Relaxed structures: La2Ni2Sn

One point defect at a time was put into La2Ni2Sn: Ni vacancy; La vacancy. The perfect cell has 30 atoms. Its lattice was held, and the atoms relaxed.

A neutral Ni vacancy in La2Ni2Sn (P4/mbm), 30-atom cell, relaxed in r2SCAN:
{"group": "Amm2", "cell": {"a": 11.722, "b": 10.721, "c": 10.721}, "sites": [["La", "2b", 0.5, 0, 0.3177], ["La", "2b", 0.5, 0, 0.6781], ["La", "4c", 0.1675, 0, 0.6811], ["La", "4c", 0.1683, 0, 0.3241], ["La", "4e", 0.5, 0.1805, 0.9964], ["La", "8f", 0.1688, 0.1803, 0.9961], ["Ni", "2a", 0, 0, 0.1371], ["Ni", "4c", 0.3292, 0, 0.8821], ["Ni", "4c", 0.3328, 0, 0.1161], ["Ni", "4d", 0, 0.1173, 0.5177], ["Ni", "8f", 0.3319, 0.1178, 0.5028], ["Sn", "4d", 0, 0.2411, 0.2381], ["Sn", "8f", 0.3328, 0.2484, 0.2452]]}

A neutral Ni vacancy in La2Ni2Sn (P4/mbm), 30-atom cell, relaxed in PBEsol:
{"group": "Amm2", "cell": {"a": 11.596, "b": 10.546, "c": 10.546}, "sites": [["La", "2b", 0.5, 0, 0.3198], ["La", "2b", 0.5, 0, 0.6767], ["La", "4c", 0.1661, 0, 0.6784], ["La", "4c", 0.1691, 0, 0.3259], ["La", "4e", 0.5, 0.179, 0.9978], ["La", "8f", 0.1679, 0.1772, 0.9976], ["Ni", "2a", 0, 0, 0.1377], ["Ni", "4c", 0.3302, 0, 0.8777], ["Ni", "4c", 0.3332, 0, 0.1192], ["Ni", "4d", 0, 0.1223, 0.5085], ["Ni", "8f", 0.3317, 0.1212, 0.5019], ["Sn", "4d", 0, 0.2414, 0.2425], ["Sn", "8f", 0.3325, 0.2496, 0.2471]]}

A neutral La vacancy in La2Ni2Sn (P4/mbm), 30-atom cell, relaxed in r2SCAN:
{"group": "Amm2", "cell": {"a": 11.722, "b": 10.721, "c": 10.721}, "sites": [["La", "2a", 0, 0, 0.3318], ["La", "4c", 0.3236, 0, 0.316], ["La", "4c", 0.3354, 0, 0.6815], ["La", "4d", 0, 0.177, 0.998], ["La", "8f", 0.329, 0.1836, 0.9996], ["Ni", "2b", 0.5, 0, 0.1172], ["Ni", "2b", 0.5, 0, 0.8871], ["Ni", "4c", 0.1617, 0, 0.1116], ["Ni", "4c", 0.1669, 0, 0.8743], ["Ni", "4e", 0.5, 0.1123, 0.4791], ["Ni", "8f", 0.1676, 0.1119, 0.5221], ["Sn", "4e", 0.5, 0.2439, 0.2543], ["Sn", "8f", 0.1493, 0.2313, 0.7424]]}

A neutral La vacancy in La2Ni2Sn (P4/mbm), 30-atom cell, relaxed in PBEsol:
{"group": "Amm2", "cell": {"a": 11.596, "b": 10.546, "c": 10.546}, "sites": [["La", "2a", 0, 0, 0.3353], ["La", "4c", 0.327, 0, 0.3183], ["La", "4c", 0.3322, 0, 0.6792], ["La", "4d", 0, 0.1758, 0.9993], ["La", "8f", 0.3302, 0.1804, 0.9992], ["Ni", "2b", 0.5, 0, 0.12], ["Ni", "2b", 0.5, 0, 0.8819], ["Ni", "4c", 0.1622, 0, 0.1184], ["Ni", "4c", 0.166, 0, 0.8752], ["Ni", "4e", 0.5, 0.1179, 0.4924], ["Ni", "8f", 0.1694, 0.1191, 0.5097], ["Sn", "4e", 0.5, 0.2477, 0.2506], ["Sn", "8f", 0.1521, 0.2366, 0.7456]]}
